Relaxed structures: NaLiS2

Films of NaLiS2 with (010) faces were cut to different thicknesses. Each has the bulk's composition, and bare surfaces. Indices refer to the conventional cell of the ordered crystal (C2/m). The in-plane lattice was held at the bulk's, and all atoms relaxed.

The (010) surface of NaLiS2 (C2/m), 4.6 Å film, relaxed in PBEsol (GPAW):
8
Lattice="5.9361 -0.0002 0 -2.8249 5.3833 0 0 0 15.2892" pbc="T T F"
S 1.906 0.118 6.353
S 1.205 5.265 6.353
Na -1.412 2.692 6.693
Li 1.556 2.692 6.814
Li 2.968 0 8.475
Na 0 0 8.597
S 2.618 2.574 8.936
S 0.493 2.809 8.936

The (010) surface of NaLiS2 (C2/m), 6.9 Å film, relaxed in PBEsol (GPAW):
12
Lattice="5.9361 -0.0002 0 -2.8249 5.3833 0 0 0 17.5783" pbc="T T F"
S 1.906 0.109 6.452
S 1.205 5.274 6.452
Na -1.412 2.692 6.57
Li 1.556 2.692 6.643
Na 0 0 8.789
Li 2.968 0 8.789
S 2.619 2.621 8.789
S 0.492 2.762 8.789
Li 1.556 2.692 10.936
Na -1.412 2.692 11.008
S 1.906 0.109 11.127
S 1.205 5.274 11.127

The (010) surface of NaLiS2 (C2/m), 9.2 Å film, relaxed in PBEsol (GPAW):
16
Lattice="5.9361 -0.0002 0 -2.8249 5.3833 0 0 0 19.8675" pbc="T T F"
S 1.906 0.12 6.401
S 1.205 5.263 6.401
Na -1.412 2.692 6.608
Li 1.556 2.692 6.712
Li 2.968 0 8.64
Na 0 0 8.675
S 2.616 2.63 8.852
S 0.495 2.754 8.852
S 1.907 0.062 11.016
S 1.204 5.321 11.016
Na -1.412 2.692 11.192
Li 1.556 2.692 11.228
Li 2.968 0 13.155
Na 0 0 13.26
S 2.617 2.571 13.467
S 0.494 2.812 13.467

The (010) surface of NaLiS2 (C2/m), 11.4 Å film, relaxed in PBEsol (GPAW):
20
Lattice="5.9361 -0.0002 0 -2.8249 5.3833 0 0 0 22.1567" pbc="T T F"
S 1.906 0.113 6.422
S 1.205 5.27 6.422
Na -1.412 2.692 6.586
Li 1.556 2.692 6.673
Na 0 0 8.725
Li 2.968 0 8.697
S 2.617 2.62 8.812
S 0.494 2.763 8.812
S 1.909 0.058 11.078
Na -1.412 2.692 11.078
Li 1.556 2.692 11.078
S 1.202 5.325 11.078
S 2.617 2.62 13.345
S 0.494 2.763 13.345
Na 0 0 13.432
Li 2.968 0 13.459
Li 1.556 2.692 15.484
Na -1.412 2.692 15.57
S 1.906 0.113 15.735
S 1.205 5.27 15.735
